Relaxed structures: CdS

Shear strain was applied to CdS between [11-20] and [0001]. The strain is the decrease of the right angle between them, in hundredths of a radian. Only the atoms relaxed in the strained cells.

CdS (P63mc), +2.25% shear strain between [11-20] and [0001], relaxed in PBE (VASP):
{"group": "Cc", "cell": {"a": 4.2, "b": 7.275, "c": 6.837, "beta": 91.29}, "sites": [["Cd", "4a", 0.4981, 0.1667, 0.5003], ["S", "4a", 0.0019, 0.3334, 0.6238]]}

CdS (P63mc), +2.25% shear strain between [11-20] and [0001], relaxed in LDA (our DFT code):
{"group": "Cc", "cell": {"a": 4.074, "b": 7.056, "c": 6.639, "beta": 91.29}, "sites": [["Cd", "4a", 0.4979, 0.1668, 0.5001], ["S", "4a", 0.0021, 0.3334, 0.6241]]}

CdS (P63mc), +2.25% shear strain between [11-20] and [0001], relaxed in r2SCAN (our DFT code):
{"group": "Cc", "cell": {"a": 4.164, "b": 7.212, "c": 6.767, "beta": 91.29}, "sites": [["Cd", "4a", 0.4979, 0.1668, 0.5005], ["S", "4a", 0.0021, 0.3334, 0.6236]]}

CdS (P63mc), +2.25% shear strain between [11-20] and [0001], relaxed in PBE+D3(BJ) (CP2K):
{"group": "Cc", "cell": {"a": 4.171, "b": 7.225, "c": 6.797, "beta": 91.29}, "sites": [["Cd", "4a", 0.4979, 0.1667, 0.5001], ["S", "4a", 0.0021, 0.3334, 0.624]]}

CdS (P63mc), +4.5% shear strain between [11-20] and [0001], relaxed in PBE (VASP):
{"group": "Cc", "cell": {"a": 4.201, "b": 7.275, "c": 6.838, "beta": 92.58}, "sites": [["Cd", "4a", 0.4961, 0.1669, 0.5003], ["S", "4a", 0.0039, 0.3336, 0.6239]]}

CdS (P63mc), +4.5% shear strain between [11-20] and [0001], relaxed in LDA (our DFT code):
{"group": "Cc", "cell": {"a": 4.075, "b": 7.056, "c": 6.64, "beta": 92.58}, "sites": [["Cd", "4a", 0.4957, 0.167, 0.5], ["S", "4a", 0.0043, 0.3338, 0.6241]]}

CdS (P63mc), +4.5% shear strain between [11-20] and [0001], relaxed in r2SCAN (our DFT code):
{"group": "Cc", "cell": {"a": 4.165, "b": 7.212, "c": 6.768, "beta": 92.58}, "sites": [["Cd", "4a", 0.4958, 0.167, 0.5005], ["S", "4a", 0.0042, 0.3337, 0.6237]]}

CdS (P63mc), +4.5% shear strain between [11-20] and [0001], relaxed in PBE+D3(BJ) (CP2K):
{"group": "Cc", "cell": {"a": 4.172, "b": 7.225, "c": 6.798, "beta": 92.58}, "sites": [["Cd", "4a", 0.4958, 0.167, 0.5001], ["S", "4a", 0.0042, 0.3337, 0.6241]]}

CdS (P63mc), +6.75% shear strain between [11-20] and [0001], relaxed in PBE (VASP):
{"group": "Cc", "cell": {"a": 4.202, "b": 7.275, "c": 6.84, "beta": 93.87}, "sites": [["Cd", "4a", 0.4942, 0.1671, 0.5002], ["S", "4a", 0.0058, 0.3339, 0.624]]}

CdS (P63mc), +6.75% shear strain between [11-20] and [0001], relaxed in LDA (our DFT code):
{"group": "Cc", "cell": {"a": 4.076, "b": 7.056, "c": 6.642, "beta": 93.87}, "sites": [["Cd", "4a", 0.4936, 0.1675, 0.4999], ["S", "4a", 0.0064, 0.3343, 0.6242]]}

CdS (P63mc), +6.75% shear strain between [11-20] and [0001], relaxed in r2SCAN (our DFT code):
{"group": "Cc", "cell": {"a": 4.166, "b": 7.212, "c": 6.77, "beta": 93.87}, "sites": [["Cd", "4a", 0.4937, 0.1674, 0.5003], ["S", "4a", 0.0063, 0.3342, 0.6238]]}

CdS (P63mc), +6.75% shear strain between [11-20] and [0001], relaxed in PBE+D3(BJ) (CP2K):
{"group": "Cc", "cell": {"a": 4.174, "b": 7.225, "c": 6.8, "beta": 93.87}, "sites": [["Cd", "4a", 0.4937, 0.1674, 0.4999], ["S", "4a", 0.0063, 0.3342, 0.6242]]}
